Relaxed structures: ScCuSe2

In ScCuSe2, a fraction x of the Cu atoms was replaced by Ag. Every composition used one cell of 12 atoms with 3 of these sites, and the atoms and the lattice relaxed.

ScCuSe2 (P-3m1), relaxed in r2SCAN (VASP):
{"group": "P-3m1", "cell": {"a": 3.809, "c": 6.146}, "sites": [["Cu", "1a", 0, 0, 0], ["Sc", "1b", 0, 0, 0.5], ["Se", "2d", "1/3", "2/3", 0.7594]]}

ScCuSe2 (P-3m1), relaxed in PBEsol (GPAW):
{"group": "P-3m1", "cell": {"a": 3.757, "c": 6.056}, "sites": [["Cu", "1a", 0, 0, 0], ["Sc", "1b", 0, 0, 0.5], ["Se", "2d", "1/3", "2/3", 0.7633]]}

ScCuSe2 (P-3m1), relaxed in LDA (SIESTA):
{"group": "P-3m1", "cell": {"a": 3.743, "c": 6.028}, "sites": [["Cu", "1a", 0, 0, 0], ["Sc", "1b", 0, 0, 0.5], ["Se", "2d", "1/3", "2/3", 0.7616]]}

Sc3Cu2AgSe6 (P-31m), unstable to distortion according to a learned potential, relaxed in PBEsol (GPAW):
{"group": "P-31m", "cell": {"a": 6.581, "c": 6.176}, "sites": [["Ag", "1a", 0, 0, 0], ["Cu", "2c", "1/3", "2/3", 0], ["Sc", "1b", 0, 0, 0.5], ["Sc", "2d", "1/3", "2/3", 0.5], ["Se", "6k", 0, 0.342, 0.2451]]}

Sc3Cu2AgSe6 (P-31m), unstable to distortion according to a learned potential, relaxed in LDA (SIESTA):
{"group": "P-31m", "cell": {"a": 6.549, "c": 6.146}, "sites": [["Ag", "1a", 0, 0, 0], ["Cu", "2c", "1/3", "2/3", 0], ["Sc", "1b", 0, 0, 0.5], ["Sc", "2d", "1/3", "2/3", 0.5], ["Se", "6k", 0, 0.342, 0.2463]]}

Sc3CuAg2Se6 (P-31m), unstable to distortion according to a learned potential, relaxed in PBEsol (GPAW):
{"group": "P-31m", "cell": {"a": 6.637, "c": 6.312}, "sites": [["Ag", "2c", "1/3", "2/3", 0], ["Cu", "1a", 0, 0, 0], ["Sc", "1b", 0, 0, 0.5], ["Sc", "2d", "1/3", "2/3", 0.5], ["Se", "6k", 0, 0.326, 0.2539]]}

Sc3CuAg2Se6 (P-31m), unstable to distortion according to a learned potential, relaxed in LDA (SIESTA):
{"group": "P-31m", "cell": {"a": 6.598, "c": 6.28}, "sites": [["Ag", "2c", "1/3", "2/3", 0], ["Cu", "1a", 0, 0, 0], ["Sc", "1b", 0, 0, 0.5], ["Sc", "2d", "1/3", "2/3", 0.5], ["Se", "6k", 0, 0.3259, 0.2546]]}

ScAgSe2 (P-3m1), relaxed in r2SCAN (VASP):
{"group": "P-3m1", "cell": {"a": 3.9, "c": 6.626}, "sites": [["Ag", "1a", 0, 0, 0], ["Sc", "1b", 0, 0, 0.5], ["Se", "2d", "1/3", "2/3", 0.2678]]}

ScAgSe2 (P-3m1), relaxed in LDA (SIESTA):
{"group": "P-3m1", "cell": {"a": 3.826, "c": 6.435}, "sites": [["Ag", "1a", 0, 0, 0], ["Sc", "1b", 0, 0, 0.5], ["Se", "2d", "1/3", "2/3", 0.2631]]}
